Relaxed structures: MgO

Hydrostatic pressure was applied to MgO. The atoms and the lattice relaxed at each pressure.

MgO (P63mc), relaxed in PW91 (GPAW):
{"group": "P6_3mc", "cell": {"a": 3.312, "c": 5.11}, "sites": [["Mg", "2b", "1/3", "2/3", 0.506], ["O", "2b", "1/3", "2/3", 0.1137]]}

MgO (P63mc), relaxed in SCAN (GPAW):
{"group": "P6_3mc", "cell": {"a": 3.288, "c": 5.015}, "sites": [["Mg", "2b", "1/3", "2/3", 0.5079], ["O", "2b", "1/3", "2/3", 0.1117]]}

MgO (P63mc), at 1.5 GPa, relaxed in PBEsol (VASP):
{"group": "P6_3mc", "cell": {"a": 3.478, "c": 4.177}, "sites": [["Mg", "2b", "1/3", "2/3", 0.5595], ["O", "2b", "1/3", "2/3", 0.0602]]}

MgO (P63mc), at 1.5 GPa, relaxed in PW91 (GPAW):
{"group": "P6_3mc", "cell": {"a": 3.503, "c": 4.216}, "sites": [["Mg", "2b", "1/3", "2/3", 0.5598], ["O", "2b", "1/3", "2/3", 0.0599]]}

MgO (P63mc), at 1.5 GPa, relaxed in SCAN (GPAW):
{"group": "P6_3mc", "cell": {"a": 3.468, "c": 4.17}, "sites": [["Mg", "2b", "1/3", "2/3", 0.5604], ["O", "2b", "1/3", "2/3", 0.0593]]}

MgO (started in P63mc), at 1.5 GPa, relaxed in PBEsol+D3 (SIESTA):
{"group": "P6_3/mmc", "cell": {"a": 3.48, "c": 4.176}, "sites": [["Mg", "2c", "1/3", "2/3", 0.25], ["O", "2d", "1/3", "2/3", 0.75]]}

MgO (started in P63mc), at 3 GPa, relaxed in PBEsol (VASP):
{"group": "P6_3/mmc", "cell": {"a": 3.465, "c": 4.162}, "sites": [["Mg", "2c", "1/3", "2/3", 0.25], ["O", "2d", "1/3", "2/3", 0.75]]}

MgO (started in P63mc), at 3 GPa, relaxed in PW91 (GPAW):
{"group": "P6_3/mmc", "cell": {"a": 3.49, "c": 4.201}, "sites": [["Mg", "2c", "1/3", "2/3", 0.25], ["O", "2d", "1/3", "2/3", 0.75]]}

MgO (started in P63mc), at 3 GPa, relaxed in SCAN (GPAW):
{"group": "P6_3/mmc", "cell": {"a": 3.456, "c": 4.158}, "sites": [["Mg", "2c", "1/3", "2/3", 0.25], ["O", "2d", "1/3", "2/3", 0.75]]}

MgO (started in P63mc), at 3 GPa, relaxed in PBEsol+D3 (SIESTA):
{"group": "P6_3/mmc", "cell": {"a": 3.466, "c": 4.162}, "sites": [["Mg", "2c", "1/3", "2/3", 0.25], ["O", "2d", "1/3", "2/3", 0.75]]}

MgO (started in P63mc), at 4.5 GPa, relaxed in PBEsol (VASP):
{"group": "P6_3/mmc", "cell": {"a": 3.453, "c": 4.15}, "sites": [["Mg", "2c", "1/3", "2/3", 0.25], ["O", "2d", "1/3", "2/3", 0.75]]}

MgO (started in P63mc), at 4.5 GPa, relaxed in PW91 (GPAW):
{"group": "P6_3/mmc", "cell": {"a": 3.477, "c": 4.187}, "sites": [["Mg", "2c", "1/3", "2/3", 0.25], ["O", "2d", "1/3", "2/3", 0.75]]}

MgO (started in P63mc), at 4.5 GPa, relaxed in SCAN (GPAW):
{"group": "P6_3/mmc", "cell": {"a": 3.444, "c": 4.145}, "sites": [["Mg", "2c", "1/3", "2/3", 0.25], ["O", "2d", "1/3", "2/3", 0.75]]}

MgO (started in P63mc), at 4.5 GPa, relaxed in PBEsol+D3 (SIESTA):
{"group": "P6_3/mmc", "cell": {"a": 3.453, "c": 4.149}, "sites": [["Mg", "2c", "1/3", "2/3", 0.25], ["O", "2d", "1/3", "2/3", 0.75]]}

MgO (started in P63mc), at 6 GPa, relaxed in PBEsol (VASP):
{"group": "P6_3/mmc", "cell": {"a": 3.441, "c": 4.137}, "sites": [["Mg", "2c", "1/3", "2/3", 0.25], ["O", "2d", "1/3", "2/3", 0.75]]}

MgO (started in P63mc), at 6 GPa, relaxed in PW91 (GPAW):
{"group": "P6_3/mmc", "cell": {"a": 3.464, "c": 4.175}, "sites": [["Mg", "2c", "1/3", "2/3", 0.25], ["O", "2d", "1/3", "2/3", 0.75]]}

MgO (started in P63mc), at 6 GPa, relaxed in PBEsol+D3 (SIESTA):
{"group": "P6_3/mmc", "cell": {"a": 3.442, "c": 4.135}, "sites": [["Mg", "2c", "1/3", "2/3", 0.25], ["O", "2d", "1/3", "2/3", 0.75]]}
